Relaxed structures from a DFT study of B on O's site in HfZrO4 (Cmmm)

They can include metastable forms and reference structures, such as a clean host or a free molecule. Learned potentials proposed many of the starting structures, and made any amorphous part.

A periodic cell (BHf12O47Zr12, charge +2, net moment 1 μB), relaxed in DD-RSH-CAM:
72
Lattice="6.855 -6.8707 0 -6.855 -6.8707 0 0 0 -9.7154" pbc="T T T"
O -1.322 -10.387 -9.708
O -2.147 -6.876 -9.683
Hf -0.007 -6.917 -9.68
O 2.078 -6.87 -9.697
O 1.333 -3.462 -9.707
O -1.303 -3.43 -9.696
O -4.873 -6.379 -9.625
B 1.715 -11.945 -8.935
O -3.838 -4.804 -8.214
O -3.48 -8.985 -8.099
O 3.415 -8.989 -8.112
O -0.023 -8.226 -8.087
Zr 3.407 -6.845 -8.071
O -0.008 -5.554 -8.079
O 3.407 -4.76 -8.072
Zr 0.044 -3.47 -8.075
O 0.021 -1.262 -8.108
Zr -0.059 -10.469 -8.044
Zr -3.343 -6.992 -8.013
Hf 3.365 -10.249 -6.453
O -4.76 -6.892 -6.462
Hf 0.024 -6.926 -6.469
O 2.095 -6.874 -6.461
O 4.755 -6.878 -6.47
O -2.115 -6.831 -6.468
O -1.382 -3.479 -6.527
O -1.386 -10.307 -6.416
O 1.293 -10.303 -6.438
Hf 3.403 -3.461 -6.428
O 1.298 -3.431 -6.449
Hf 0.004 -0.072 -6.409
Zr -0.032 -10.332 -4.851
O 3.4 -8.976 -4.882
O -3.439 -4.749 -4.871
Zr -0.077 -3.499 -4.858
O -0.03 -1.352 -4.857
O -0.017 -12.444 -4.837
O -3.449 -8.954 -4.847
O -0.029 -8.219 -4.84
Zr -3.48 -6.85 -4.829
Zr 3.445 -6.845 -4.845
O -0.028 -5.573 -4.838
O 3.402 -4.747 -4.816
Hf 3.403 -10.308 -3.259
O 1.302 -3.443 -3.254
O -1.361 -10.302 -3.203
O 1.314 -10.34 -3.225
Hf -3.467 -10.239 -3.222
O -2.121 -6.872 -3.208
Hf -0.004 -6.914 -3.227
O 2.077 -6.873 -3.247
O 4.731 -6.894 -3.218
Hf 6.827 -6.888 -3.231
O -4.767 -6.84 -3.206
O -1.343 -3.419 -3.221
Zr -0.053 -10.35 -1.651
O -0.092 -12.445 -1.642
O -3.482 -8.93 -1.558
O 3.381 -8.945 -1.636
O 0.017 -8.247 -1.576
Zr -3.384 -6.8 -1.643
Zr 3.352 -6.813 -1.633
O -0.018 -5.574 -1.607
O -3.333 -4.724 -1.633
O 3.391 -4.738 -1.626
Zr 0.038 -3.502 -1.634
O 0.042 -1.344 -1.581
Hf 3.56 -10.168 -0.077
Hf 6.725 -6.933 -0.05
O 1.455 -10.707 -0.03
O 4.712 -6.871 -0.002
Hf 3.426 -3.457 0.001

A periodic cell (BHf12O47Zr12, charge +1), relaxed in DD-RSH-CAM:
72
Lattice="6.855 -6.8707 0 -6.855 -6.8707 0 0 0 -9.7154" pbc="T T T"
Hf -3.437 -10.261 -9.684
O -1.301 -10.275 -9.688
O -2.169 -6.867 -9.695
O 2.024 -6.831 -9.71
Hf -3.314 -3.433 -9.692
O 1.385 -10.946 -9.441
B 1.22 -12.375 -8.864
O 3.341 -8.958 -8.118
O -3.502 -8.944 -8.094
O 0.022 -8.208 -8.09
Zr 3.32 -6.828 -8.075
O -0.024 -5.542 -8.093
O 3.404 -4.732 -8.086
Zr 0.023 -3.462 -8.084
O 0.003 -1.3 -8.134
Zr -0.04 -10.189 -8.031
Zr -3.606 -6.723 -8.011
O -3.205 -4.694 -8.046
O -1.32 -10.375 -6.506
Hf -3.459 -10.251 -6.469
Hf 3.435 -10.247 -6.456
Hf -6.766 -6.867 -6.536
O -2.11 -6.841 -6.459
O 4.772 -6.831 -6.536
O -1.318 -3.384 -6.485
O 1.318 -3.446 -6.463
O 1.324 -10.271 -6.444
O 2.069 -6.853 -6.444
Hf -0.047 -6.821 -6.434
O -4.747 -7.045 -6.28
O -0.014 -12.408 -4.919
O -0.058 -8.221 -4.858
Zr 3.497 -6.836 -4.876
O -3.419 -4.733 -4.851
O 3.437 -4.743 -4.851
Zr -0.047 -3.43 -4.861
O -0.032 -1.319 -4.941
Zr 0.018 -10.323 -4.841
O -3.35 -8.986 -4.821
O 3.441 -8.952 -4.834
Zr -3.36 -6.856 -4.812
O -0.059 -5.556 -4.821
O 2.068 -6.863 -3.273
O 1.329 -3.463 -3.276
Hf 0.01 -0.01 -3.324
O 1.305 -10.351 -3.213
O -1.326 -10.33 -3.192
Hf 3.422 -10.289 -3.223
Hf -0.006 -6.942 -3.221
O 4.727 -6.893 -3.221
O -4.764 -6.831 -3.237
O -1.336 -3.426 -3.225
Hf 3.404 -3.431 -3.232
O -2.102 -6.892 -3.138
O 0.057 -1.397 -1.761
O -0.138 -12.479 -1.694
Zr 0.051 -3.502 -1.657
Zr -0.077 -10.439 -1.641
O 3.321 -8.982 -1.569
O -3.499 -8.949 -1.591
O 0.039 -8.27 -1.567
Zr -3.456 -6.842 -1.593
Zr 3.298 -6.845 -1.64
O -0.02 -5.58 -1.621
O -3.387 -4.74 -1.604
O 3.409 -4.747 -1.601
Hf 6.595 -7.095 -0.151
Hf -0.102 -6.88 -0.006
O 4.646 -6.895 -0.007
O -4.97 -6.54 -0.001
O 1.323 -3.439 -0.002
O -1.292 -3.348 -0.025

A periodic cell (BHf12O47Zr12, net moment 1 μB), relaxed in DD-RSH-CAM:
72
Lattice="6.855 -6.8707 0 -6.855 -6.8707 0 0 0 -9.7154" pbc="T T T"
Hf -3.425 -10.271 -9.691
O -1.316 -10.325 -9.685
Hf 3.455 -10.254 -9.714
O -2.188 -6.881 -9.672
O -4.991 -6.493 -9.628
B -5.727 -5.852 -8.503
Zr 0.068 -10.247 -8.12
O -3.506 -8.937 -8.095
O 3.4 -8.94 -8.09
O 0.027 -8.199 -8.083
Zr 3.32 -6.83 -8.072
O -0.034 -5.567 -8.103
O -3.321 -4.695 -8.082
O 3.393 -4.734 -8.086
Zr 0.002 -3.48 -8.104
O -0.109 -1.401 -8.143
Zr -3.618 -6.778 -7.943
O -1.303 -10.381 -6.556
Hf -6.731 -6.902 -6.572
Hf -3.428 -10.26 -6.469
O 1.342 -10.261 -6.45
Hf 3.448 -10.264 -6.467
Hf -0.042 -6.848 -6.452
O 4.771 -6.82 -6.537
O -1.319 -3.447 -6.477
O 1.331 -3.443 -6.474
O 2.074 -6.854 -6.441
O -2.115 -6.825 -6.445
O -4.729 -7.144 -6.184
O 0.005 -12.428 -4.933
Zr -0.02 -10.33 -4.875
O -0.079 -8.217 -4.859
Zr 3.516 -6.838 -4.885
O -3.417 -4.746 -4.856
O 3.44 -4.743 -4.859
Zr -0.018 -3.435 -4.865
O -0.04 -1.347 -4.898
O -3.301 -8.994 -4.813
O 3.466 -8.952 -4.848
Zr -3.346 -6.862 -4.77
O -0.054 -5.564 -4.833
O 1.321 -10.332 -3.254
Hf -6.843 -6.866 -3.325
O 2.07 -6.867 -3.282
O 1.343 -3.47 -3.271
Hf -3.42 -10.298 -3.225
O -1.326 -10.335 -3.228
Hf 3.429 -10.287 -3.239
Hf -0.01 -6.92 -3.229
O 4.739 -6.856 -3.229
O -4.762 -6.834 -3.207
O -1.328 -3.461 -3.233
O -2.114 -6.861 -3.09
O -0.106 -12.475 -1.659
Zr 3.293 -6.839 -1.652
O 0.063 -1.397 -1.74
Zr -0.001 -10.389 -1.625
O -3.496 -8.942 -1.583
O 3.427 -8.944 -1.633
O -0.027 -8.235 -1.614
O -0.001 -5.582 -1.612
O -3.429 -4.728 -1.603
O 3.41 -4.746 -1.601
Zr 0.035 -3.51 -1.649
Zr -3.473 -6.819 -1.547
Hf 6.572 -7.088 -0.149
O 1.357 -10.247 -0.046
Hf -0.109 -6.912 0
O 2.026 -6.86 -0.006
O 4.636 -6.863 -0.008
O 1.327 -3.454 -0.004
O -1.312 -3.385 -0.044

A periodic cell (BHf12O47Zr12, charge -1, net moment 2 μB), relaxed in DD-RSH-CAM:
72
Lattice="6.855 -6.8707 0 -6.855 -6.8707 0 0 0 -9.7154" pbc="T T T"
O 1.35 -10.286 -9.706
Hf 3.46 -10.263 -9.714
O -4.757 -6.866 -9.71
O 2.141 -6.83 -9.685
B -0.748 -12.378 -8.099
Zr 0.07 -10.183 -8.097
O -3.434 -8.96 -8.098
O 3.486 -8.962 -8.098
O -0.038 -8.117 -8.098
Zr -3.392 -6.841 -8.099
Zr 3.772 -6.803 -8.099
O 0.01 -5.525 -8.098
O -3.415 -4.741 -8.099
O 3.461 -4.731 -8.098
Zr 0.046 -3.454 -8.098
O 0.115 -1.387 -8.098
Hf -3.396 -10.27 -6.471
O 1.35 -10.286 -6.49
Hf 3.46 -10.264 -6.483
O -4.756 -6.865 -6.487
O -2.087 -6.857 -6.471
Hf 0.065 -6.842 -6.472
O 2.142 -6.83 -6.513
O 1.348 -3.45 -6.465
O -1.305 -3.42 -6.474
Hf -0.018 -0.086 -6.466
O -1.325 -10.164 -6.435
O 4.757 -7.141 -6.296
O -0.017 -12.427 -4.872
Zr 0.005 -10.329 -4.868
O 0.044 -8.194 -4.864
Zr -3.447 -6.859 -4.869
Zr 3.359 -6.888 -4.858
O -3.412 -4.767 -4.883
O 3.463 -4.761 -4.875
O -3.451 -8.972 -4.84
O 3.363 -9.011 -4.824
O 0.004 -5.545 -4.849
Zr 0.015 -3.449 -4.85
O 0.033 -1.363 -4.804
O 1.325 -10.353 -3.24
O -1.319 -10.292 -3.24
O -2.108 -6.878 -3.241
Hf -0.032 -6.898 -3.241
O 2.055 -6.873 -3.241
O 4.736 -6.873 -3.241
Hf 6.812 -6.857 -3.24
O -4.763 -6.826 -3.241
Hf -3.441 -3.47 -3.241
O -1.329 -3.456 -3.241
O 1.348 -3.483 -3.24
Hf 3.439 -3.453 -3.24
O 3.362 -9.011 -1.657
O 0.032 -1.364 -1.677
O -0.016 -12.427 -1.609
Zr 0.005 -10.329 -1.611
O -3.451 -8.972 -1.642
O 0.044 -8.194 -1.617
Zr -3.447 -6.858 -1.612
Zr 3.359 -6.888 -1.623
O 0.004 -5.545 -1.633
O -3.412 -4.767 -1.598
O 3.463 -4.761 -1.606
Zr 0.015 -3.449 -1.631
O 4.757 -7.142 -0.185
Hf -3.396 -10.27 -0.011
O -1.326 -10.165 -0.046
O -2.086 -6.857 -0.011
Hf 0.065 -6.842 -0.009
O 1.348 -3.45 -0.016
O -1.306 -3.421 -0.007
Hf -0.019 -0.086 -0.016

A periodic cell (BHf12O47Zr12, charge -2, net moment 1 μB), relaxed in DD-RSH-CAM:
72
Lattice="6.855 -6.8707 0 -6.855 -6.8707 0 0 0 -9.7154" pbc="T T T"
Hf 3.431 -10.243 -9.709
Hf 0.062 -6.886 -9.701
O 2.136 -6.833 -9.681
B -0.707 -12.403 -8.116
Zr 0.028 -10.299 -8.071
O -3.461 -8.952 -8.099
O 3.483 -8.951 -8.092
O -0.034 -8.148 -8.088
Zr -3.414 -6.836 -8.095
Zr 3.808 -6.77 -8.08
O -0.001 -5.533 -8.098
O -3.442 -4.732 -8.099
O 3.425 -4.72 -8.1
Zr 0.026 -3.45 -8.097
O 0.102 -1.394 -8.105
Hf -3.403 -10.259 -6.47
O 1.337 -10.295 -6.471
Hf 3.438 -10.251 -6.481
O -2.101 -6.86 -6.47
Hf 0.055 -6.867 -6.483
O -4.762 -6.847 -6.487
O 2.134 -6.825 -6.509
Hf 6.789 -6.841 -6.52
O 1.333 -3.453 -6.467
O -1.328 -3.431 -6.476
O -1.362 -10.064 -6.385
O 4.74 -7.176 -6.283
Zr -0.02 -10.321 -4.856
Zr -3.472 -6.86 -4.875
Zr 3.341 -6.891 -4.855
O -0.011 -5.541 -4.855
O -3.433 -4.766 -4.883
O 3.461 -4.76 -4.878
Zr 0.003 -3.421 -4.86
O -0.035 -12.396 -4.833
O -3.492 -8.971 -4.828
O 3.341 -9.012 -4.815
O 0.051 -8.183 -4.848
O 0.021 -1.355 -4.825
Hf 6.802 -6.883 -3.259
O -1.342 -10.282 -3.226
O 1.312 -10.341 -3.225
O -2.116 -6.875 -3.248
Hf -0.04 -6.884 -3.237
O 2.048 -6.86 -3.229
O 4.717 -6.87 -3.24
O -4.767 -6.824 -3.237
Hf -3.456 -3.474 -3.238
O -1.349 -3.474 -3.25
O 1.332 -3.504 -3.242
Hf 3.422 -3.455 -3.24
O 3.362 -9.005 -1.661
O 0.011 -1.396 -1.724
O -0.017 -12.433 -1.632
Zr -0.008 -10.349 -1.594
O -3.467 -8.973 -1.645
O 0.025 -8.2 -1.62
Zr -3.44 -6.86 -1.616
Zr 3.354 -6.885 -1.61
O -0.015 -5.555 -1.615
O -3.427 -4.766 -1.59
O 3.45 -4.758 -1.6
Zr -0.012 -3.454 -1.633
O 4.758 -7.133 -0.179
Hf -3.421 -10.262 -0.007
O 1.344 -10.264 -0.001
O -1.354 -10.177 -0.036
O -4.748 -6.887 -0.011
O -2.094 -6.865 -0.005
O -1.328 -3.421 -0.006
O 1.327 -3.446 -0.022
Hf -0.004 -0.092 -0.01

A periodic cell (BHf12O47Zr12, charge -3), relaxed in DD-RSH-CAM:
72
Lattice="6.855 -6.8707 0 -6.855 -6.8707 0 0 0 -9.7154" pbc="T T T"
Hf -3.427 -10.226 -9.714
Hf -6.829 -6.858 -9.677
Hf -0.08 -6.892 -9.708
O -2.155 -6.816 -9.709
B 0.723 -12.414 -8.106
Zr 0.012 -10.393 -8.106
O -3.498 -8.942 -8.106
O 3.461 -8.936 -8.106
O 0.017 -8.144 -8.106
Zr 3.412 -6.818 -8.106
Zr -3.869 -6.716 -8.107
O -0.019 -5.539 -8.106
O -3.367 -4.69 -8.107
O 3.433 -4.721 -8.106
Zr -0.028 -3.438 -8.107
O -0.133 -1.42 -8.105
O -1.349 -10.286 -6.475
Hf -3.427 -10.226 -6.498
Hf 3.408 -10.245 -6.48
Hf -6.827 -6.857 -6.534
Hf -0.08 -6.891 -6.504
O 2.086 -6.859 -6.483
O 4.735 -6.854 -6.479
O -2.154 -6.817 -6.502
O -1.333 -3.449 -6.462
O 1.328 -3.43 -6.483
O 1.373 -10.069 -6.398
O -4.77 -7.169 -6.297
Zr 0.008 -10.341 -4.889
O -0.065 -8.189 -4.852
Zr -3.37 -6.882 -4.873
Zr 3.441 -6.848 -4.881
O 0.005 -5.551 -4.871
O -3.473 -4.751 -4.892
O 3.418 -4.758 -4.894
Zr 0.001 -3.433 -4.865
O 0.016 -12.412 -4.831
O -3.354 -9.001 -4.82
O 3.491 -8.961 -4.831
O -0.039 -1.395 -4.779
O -1.319 -10.337 -3.249
O 1.341 -10.272 -3.249
Hf -6.819 -6.901 -3.248
O -4.735 -6.872 -3.248
Hf 0.021 -6.868 -3.248
O 2.099 -6.872 -3.248
O -2.069 -6.843 -3.249
O 4.746 -6.809 -3.248
Hf -3.428 -3.452 -3.249
O -1.342 -3.526 -3.249
O 1.353 -3.477 -3.248
Hf 3.456 -3.479 -3.249
O 0.015 -12.412 -1.664
O -3.354 -9.002 -1.677
O 3.491 -8.962 -1.667
O -0.038 -1.394 -1.716
Zr 0.007 -10.342 -1.607
O -0.065 -8.189 -1.644
Zr -3.369 -6.883 -1.625
Zr 3.44 -6.848 -1.616
O 0.005 -5.551 -1.626
O -3.472 -4.752 -1.606
O 3.418 -4.759 -1.603
Zr 0.001 -3.432 -1.633
O -4.771 -7.168 -0.201
O 1.373 -10.07 -0.1
O -1.349 -10.285 -0.022
Hf 3.409 -10.245 -0.017
O 2.086 -6.859 -0.014
O 4.734 -6.856 -0.018
O -1.334 -3.449 -0.035
O 1.328 -3.43 -0.015

A periodic cell (BHf12O47Zr12, charge -1), relaxed in DD-RSH-CAM:
72
Lattice="6.855 -6.8707 0 -6.855 -6.8707 0 0 0 -9.7154" pbc="T T T"
Hf -3.42 -10.267 -9.692
O -1.313 -10.328 -9.676
O -2.195 -6.888 -9.678
Hf -0.116 -6.935 -9.711
O -4.963 -6.408 -9.683
O 1.332 -3.46 -9.711
B -5.793 -5.864 -8.47
Zr 0.089 -10.305 -8.11
O -3.525 -8.929 -8.1
O 3.404 -8.94 -8.096
O 0.05 -8.201 -8.083
Zr 3.323 -6.833 -8.077
O -0.051 -5.584 -8.103
O -3.299 -4.682 -8.078
O 3.393 -4.729 -8.089
Zr -0.012 -3.496 -8.103
O -0.232 -1.481 -8.127
Zr -3.679 -6.761 -7.953
O -1.302 -10.385 -6.556
Hf -6.711 -6.859 -6.649
Hf -3.428 -10.257 -6.475
Hf 3.45 -10.26 -6.467
Hf -0.053 -6.865 -6.458
O 4.758 -6.797 -6.545
O -1.322 -3.481 -6.457
O 1.336 -3.454 -6.478
O 1.356 -10.213 -6.42
O 2.075 -6.85 -6.44
O -2.126 -6.827 -6.45
O -4.737 -7.129 -6.18
O 0.012 -12.415 -4.911
Zr -0.014 -10.341 -4.871
O -0.088 -8.216 -4.852
Zr 3.522 -6.831 -4.893
O -3.424 -4.738 -4.852
O 3.445 -4.735 -4.859
Zr -0.014 -3.417 -4.868
O -0.039 -1.361 -4.891
O -3.31 -8.991 -4.819
O 3.483 -8.942 -4.85
Zr -3.337 -6.854 -4.772
O -0.048 -5.572 -4.832
Hf -6.839 -6.882 -3.334
O 2.078 -6.867 -3.277
O 1.352 -3.485 -3.272
Hf -3.418 -10.287 -3.223
O -1.329 -10.326 -3.227
O 1.327 -10.32 -3.246
Hf 3.435 -10.273 -3.24
Hf -0.011 -6.917 -3.224
O 4.741 -6.862 -3.232
O -4.761 -6.835 -3.214
O -1.323 -3.456 -3.231
O -2.114 -6.853 -3.094
O -0.118 -12.475 -1.675
O 0.104 -1.413 -1.728
Zr -0.003 -10.414 -1.621
O -3.498 -8.942 -1.583
O 3.44 -8.938 -1.628
O -0.033 -8.242 -1.614
Zr 3.313 -6.836 -1.647
O 0.007 -5.587 -1.609
O -3.411 -4.712 -1.623
O 3.419 -4.74 -1.602
Zr 0.041 -3.506 -1.645
Zr -3.498 -6.804 -1.536
O 1.361 -10.249 -0.057
Hf 6.607 -7.102 -0.096
O -1.315 -3.421 -0.061
Hf 3.455 -10.266 0
O 2.032 -6.855 -0.014
O 4.65 -6.848 -0.002

A periodic cell (BHf12O47Zr12, charge +5), relaxed in DD-RSH-CAM:
72
Lattice="6.855 -6.8707 0 -6.855 -6.8707 0 0 0 -9.7154" pbc="T T T"
O -1.318 -10.351 -9.651
O -2.168 -6.87 -9.68
O 4.711 -6.92 -9.703
O 2.06 -6.844 -9.711
O 1.327 -3.447 -9.712
O 1.311 -10.819 -9.473
O -5.061 -6.355 -9.384
B -4.823 -5.047 -9.085
O -3.696 -4.799 -8.322
O -3.451 -8.997 -8.082
O 3.358 -8.97 -8.093
O -0.041 -8.106 -8.074
Zr 3.356 -6.824 -8.069
O -0.026 -5.513 -8.089
O 3.392 -4.758 -8.084
Zr 0.058 -3.458 -8.063
O 0.018 -1.253 -8.096
Zr -0.155 -10.005 -8.009
Zr -3.321 -7.029 -7.988
O -1.364 -10.353 -6.486
O 1.26 -10.387 -6.543
O -4.793 -6.862 -6.481
O 4.791 -6.852 -6.507
O -2.113 -6.82 -6.454
O -1.39 -3.451 -6.518
Hf 3.37 -10.224 -6.427
Hf 0.027 -6.785 -6.411
O 2.091 -6.837 -6.448
Hf 3.358 -3.484 -6.423
O 1.278 -3.423 -6.429
Hf -0.014 -0.261 -6.301
O -0.007 -12.484 -4.896
Zr 0.008 -10.367 -4.855
O -3.447 -8.951 -4.869
O 3.374 -8.983 -4.868
O -0.004 -8.248 -4.896
O -3.467 -4.74 -4.873
Zr -3.508 -6.842 -4.846
Zr 3.467 -6.833 -4.843
O -0.037 -5.591 -4.784
O 3.42 -4.746 -4.819
Zr -0.12 -3.541 -4.827
O -0.036 -1.404 -4.763
O 2.084 -6.874 -3.258
O 1.302 -3.471 -3.272
Hf -0.013 -13.684 -3.225
O 1.27 -10.384 -3.204
O -1.348 -10.33 -3.22
Hf 3.379 -10.335 -3.231
Hf -3.482 -10.227 -3.239
Hf 0.031 -7.022 -3.231
O -2.102 -6.883 -3.23
O 4.746 -6.857 -3.218
O -4.754 -6.806 -3.192
O -1.374 -3.479 -3.194
Zr -0.125 -10.39 -1.657
O 3.358 -8.92 -1.665
Zr -3.302 -6.818 -1.698
Zr 3.351 -6.781 -1.653
Zr 0.068 -3.544 -1.67
O 0.039 -1.399 -1.69
O -0.093 -12.495 -1.557
O -3.485 -8.912 -1.565
O -0.041 -5.598 -1.648
O 3.413 -4.719 -1.626
O 0.01 -8.278 -1.534
O -3.445 -4.703 -1.516
Hf -0.187 -0.277 -0.152
Hf 3.657 -10.04 -0.077
Hf -0.012 -6.803 -0.018
Hf 3.402 -3.454 -0.003
O -1.264 -3.304 -0.002

A periodic cell (BHf12O47Zr12, charge +4, atomic moments summing to 0.4 μB), relaxed in r2SCAN:
72
Lattice="6.855 -6.8707 0 -6.855 -6.8707 0 0 0 -9.7154" pbc="T T T"
O 1.352 -10.356 -9.681
O -4.72 -6.91 -9.713
O -2.055 -6.858 -9.707
O 2.12 -6.872 -9.682
O -1.337 -3.47 -9.713
O 1.307 -3.371 -9.711
O -1.388 -10.775 -9.578
O 4.933 -6.394 -9.543
B 4.881 -5.075 -9.055
O 3.744 -4.816 -8.256
O -3.377 -8.986 -8.097
O 3.459 -9.017 -8.085
O 0.027 -8.186 -8.083
Zr -3.38 -6.834 -8.071
O 0.016 -5.551 -8.082
O -3.393 -4.759 -8.082
Zr -0.041 -3.464 -8.073
O -0.034 -1.274 -8.105
Zr 0.163 -10.173 -8.011
Zr 3.288 -7.037 -7.99
O 1.393 -10.368 -6.456
O -1.289 -10.347 -6.513
O -4.796 -6.854 -6.499
O -2.082 -6.858 -6.45
O 4.775 -6.863 -6.5
O 1.411 -3.476 -6.529
Hf -3.367 -10.238 -6.436
Hf -0.037 -6.836 -6.421
O 2.077 -6.834 -6.438
Hf -3.354 -3.494 -6.42
O -1.297 -3.44 -6.436
Hf -0.003 -0.135 -6.383
O -0.005 -12.465 -4.86
O -3.38 -8.987 -4.874
O 3.447 -8.96 -4.874
O 0.01 -8.239 -4.874
O 3.462 -4.741 -4.871
Zr -0.012 -10.356 -4.845
Zr -3.466 -6.842 -4.845
Zr 3.505 -6.849 -4.838
O 0.027 -5.586 -4.806
O -3.407 -4.746 -4.809
Zr 0.111 -3.511 -4.846
O 0.02 -1.362 -4.836
O -2.064 -6.874 -3.261
O -1.315 -3.443 -3.273
O -1.306 -10.367 -3.202
Hf -3.392 -10.327 -3.244
O 1.371 -10.309 -3.222
Hf 3.48 -10.222 -3.239
Hf -0.013 -6.983 -3.232
Hf -6.837 -6.864 -3.232
O -4.761 -6.887 -3.215
O 2.097 -6.879 -3.221
O 4.777 -6.826 -3.188
O 1.381 -3.44 -3.204
Zr 0.106 -10.379 -1.655
O -3.35 -8.929 -1.664
Zr 3.338 -6.812 -1.662
Zr -0.054 -3.524 -1.658
O 0.091 -12.475 -1.597
O 3.492 -8.926 -1.557
O -0.022 -8.265 -1.55
Zr -3.35 -6.786 -1.649
O 0.031 -5.598 -1.633
O -3.408 -4.716 -1.637
O 3.398 -4.7 -1.56
O -0.046 -1.365 -1.623
Hf -3.607 -10.069 -0.087
Hf 0.158 -0.165 -0.088
Hf 0.002 -6.847 -0.004
Hf -3.396 -3.463 -0.005
